Relaxed structures: ZrTi2

In ZrTi2, a fraction x of the Ti atoms was replaced by Nb. Every composition used one cell of 6 atoms with 4 of these sites, and the atoms and the lattice relaxed.

Zr2Ti3Nb (P-6m2), unstable to distortion according to a learned potential, relaxed in PBEsol (Quantum ESPRESSO):
{"group": "P-6m2", "cell": {"a": 4.727, "c": 5.724}, "sites": [["Nb", "1e", "2/3", "1/3", 0], ["Ti", "1f", "2/3", "1/3", 0.5], ["Ti", "2h", "1/3", "2/3", 0.2473], ["Zr", "2g", 0, 0, 0.2463]]}

ZrTiNb (P-6m2), relaxed in r2SCAN (VASP):
{"group": "P-6m2", "cell": {"a": 4.827, "c": 2.865}, "sites": [["Nb", "1e", "2/3", "1/3", 0], ["Ti", "1d", "1/3", "2/3", 0.5], ["Zr", "1b", 0, 0, 0.5]]}

ZrTiNb (P-6m2), relaxed in PBEsol (Quantum ESPRESSO):
{"group": "P-6m2", "cell": {"a": 4.774, "c": 2.828}, "sites": [["Nb", "1c", "1/3", "2/3", 0], ["Ti", "1f", "2/3", "1/3", 0.5], ["Zr", "1b", 0, 0, 0.5]]}

Zr2TiNb3 (P-6m2), unstable to distortion according to a learned potential, relaxed in PBEsol (Quantum ESPRESSO):
{"group": "P-6m2", "cell": {"a": 4.827, "c": 5.577}, "sites": [["Nb", "1a", 0, 0, 0], ["Nb", "2h", "1/3", "2/3", 0.2538], ["Ti", "1b", 0, 0, 0.5], ["Zr", "1e", "2/3", "1/3", 0], ["Zr", "1f", "2/3", "1/3", 0.5]]}

ZrNb2 (P-6m2), relaxed in r2SCAN (VASP):
{"group": "P-6m2", "cell": {"a": 4.937, "c": 2.784}, "sites": [["Nb", "1c", "1/3", "2/3", 0], ["Nb", "1f", "2/3", "1/3", 0.5], ["Zr", "1b", 0, 0, 0.5]]}

ZrNb2 (P-6m2), relaxed in PBEsol (Quantum ESPRESSO):
{"group": "P-6m2", "cell": {"a": 4.872, "c": 2.766}, "sites": [["Nb", "1d", "1/3", "2/3", 0.5], ["Nb", "1e", "2/3", "1/3", 0], ["Zr", "1b", 0, 0, 0.5]]}
